Relaxed structures: K2MgCl2I2

In K2MgCl2I2 at 1.5 GPa, every K atom was replaced by Ag or Tl. Each began in the structure of K2MgCl2I2, and the atoms and the lattice relaxed at 1.5 GPa within its symmetry.

K2MgCl2I2 (I4/mmm), at 1.5 GPa, relaxed in WC (Quantum ESPRESSO):
{"group": "I4/mmm", "cell": {"a": 4.903, "c": 17.025}, "sites": [["Cl", "4c", 0, 0.5, 0], ["I", "4e", 0, 0, 0.1691], ["K", "4e", 0, 0, 0.3701], ["Mg", "2a", 0, 0, 0]]}

Ag2MgCl2I2 (I4/mmm), at 1.5 GPa, relaxed in HSE06 (VASP) (doubtful: two programs disagree under PBEsol):
{"group": "I4/mmm", "cell": {"a": 4.63, "c": 17.696}, "sites": [["Ag", "4e", 0, 0, 0.3359], ["Cl", "4c", 0, 0.5, 0], ["I", "4e", 0, 0, 0.1726], ["Mg", "2a", 0, 0, 0]]}

Ag2MgCl2I2 (I4/mmm), at 1.5 GPa, relaxed in PBEsol (GPAW) (doubtful: two programs disagree under PBEsol):
{"group": "I4/mmm", "cell": {"a": 4.571, "c": 17.121}, "sites": [["Ag", "4e", 0, 0, 0.3398], ["Cl", "4c", 0, 0.5, 0], ["I", "4e", 0, 0, 0.1743], ["Mg", "2a", 0, 0, 0]]}

Ag2MgCl2I2 (I4/mmm), at 1.5 GPa, relaxed in r2SCAN (VASP) (doubtful: two programs disagree under PBEsol):
{"group": "I4/mmm", "cell": {"a": 4.627, "c": 17.23}, "sites": [["Ag", "4e", 0, 0, 0.343], ["Cl", "4c", 0, 0.5, 0], ["I", "4e", 0, 0, 0.174], ["Mg", "2a", 0, 0, 0]]}

Tl2MgCl2I2 (I4/mmm), at 1.5 GPa, relaxed in HSE06 (VASP):
{"group": "I4/mmm", "cell": {"a": 4.932, "c": 17.606}, "sites": [["Cl", "4c", 0, 0.5, 0], ["I", "4e", 0, 0, 0.1669], ["Mg", "2a", 0, 0, 0], ["Tl", "4e", 0, 0, 0.3636]]}

Tl2MgCl2I2 (I4/mmm), at 1.5 GPa, relaxed in PBEsol (GPAW):
{"group": "I4/mmm", "cell": {"a": 4.848, "c": 17.175}, "sites": [["Cl", "4c", 0, 0.5, 0], ["I", "4e", 0, 0, 0.1699], ["Mg", "2a", 0, 0, 0], ["Tl", "4e", 0, 0, 0.365]]}

Tl2MgCl2I2 (I4/mmm), at 1.5 GPa, relaxed in r2SCAN (VASP):
{"group": "I4/mmm", "cell": {"a": 4.914, "c": 17.507}, "sites": [["Cl", "4c", 0, 0.5, 0], ["I", "4e", 0, 0, 0.1683], ["Mg", "2a", 0, 0, 0], ["Tl", "4e", 0, 0, 0.3651]]}

Tl2MgCl2I2 (I4/mmm), at 1.5 GPa, relaxed in WC (Quantum ESPRESSO):
{"group": "I4/mmm", "cell": {"a": 4.849, "c": 17.164}, "sites": [["Cl", "4c", 0, 0.5, 0], ["I", "4e", 0, 0, 0.1701], ["Mg", "2a", 0, 0, 0], ["Tl", "4e", 0, 0, 0.3652]]}
